Computed properties of AuInGeSe2S2 (C2)

This crystal was modelled from AgInGeSe4 (I-4) by replacing Ag by Au, then making a 1 + 1 superlattice of Se and S (001) planes (on the ordered crystal's own axes).

PBEsol: plane-wave DFT (Quantum ESPRESSO), gave the structure
HSE06: hybrid DFT (VASP), at the PBEsol geometry
SevenNet-l3i5: machine-learned potential, relaxed for itself

Computing times, on virtual CPUs of a shared Intel Xeon server
Method | k-points | One run
PBEsol (Quantum ESPRESSO) | 5×5×5 | 3.6 min on 4 CPUs
r2SCAN (VASP) | 5×5×5 | not given
MS0 (VASP) | 5×5×5 | not given
PBE0 (VASP) | 3×3×3 | not given
HSE06 (VASP) | 3×3×3 | not given
SevenNet-l3i5 | n/a | under 1 s on 1 CPU
One run is the wall time to compute the 7-atom cell from scratch, at fixed geometry with those k-points, plus any analysis of its bands, orbitals and charges, which differs between methods.

The formation energy's elemental references include the S8 molecule.

The crystal is monoclinic (C2). Its primitive cell in extended XYZ format, in Å:
7
Lattice="5.5676 0.0447 0 0.0447 5.505 0 2.8062 2.7748 5.4012" pbc="T T T"
Ge 2.806 2.775 0.011
S 1.409 3.894 1.385
S 4.203 1.655 1.385
Se 6.736 7.078 3.967
Se 4.488 4.021 3.967
Au 5.612 5.55 0.137
In 2.829 5.527 2.651

In has 2 S at 2.51 and 2 Se at 2.60 Å; Ge has 2 S at 2.26 and 2 Se at 2.38 Å; Au has 2 S at 2.45 and 2 Se at 2.62 Å.

At 0 K, SevenNet-l3i5 finds it unstable, with imaginary vibration at the zone centre (down to 45i cm⁻¹).

Property | PBEsol | HSE06 | SevenNet-l3i5
Band gap (eV) | 0.64 | 1.61 | n/a
Formation energy (eV/atom) | −0.303 | n/a | −0.278
Volume per atom (Å³) | 23.65 | n/a | 25.63

In PBEsol the gap is direct; the valence edge is mainly Se p and S p. PBE0 typically makes a semiconductor's gap 0.5 eV too wide. The hybrid PBE0 in the program VASP disagrees on the band gap, giving 2.23 eV.